Relaxed structures: Ta3NbS7Se

In Ta3NbS7Se, every Nb atom was replaced by V, Ru or W. Each began in the structure of Ta3NbS7Se, and the atoms and the lattice relaxed within its symmetry.

Ta3VS7Se (P3m1), held on the lattice of Ta3NbS7Se, spin-polarized, relaxed in PBE+D3(BJ):
{"group": "P3m1", "cell": {"a": 3.319, "c": 23.532}, "sites": [["S", "1a", 0, 0, 0.3079], ["S", "1a", 0, 0, 0.8057], ["S", "1a", 0, 0, 0.9383], ["S", "1b", "1/3", "2/3", 0.0577], ["S", "1b", "1/3", "2/3", 0.1903], ["S", "1b", "1/3", "2/3", 0.5671], ["S", "1b", "1/3", "2/3", 0.6889], ["Se", "1a", 0, 0, 0.4472], ["Ta", "1c", "2/3", "1/3", 0.124], ["Ta", "1c", "2/3", "1/3", 0.3731], ["Ta", "1c", "2/3", "1/3", 0.872], ["V", "1c", "2/3", "1/3", 0.628]]}
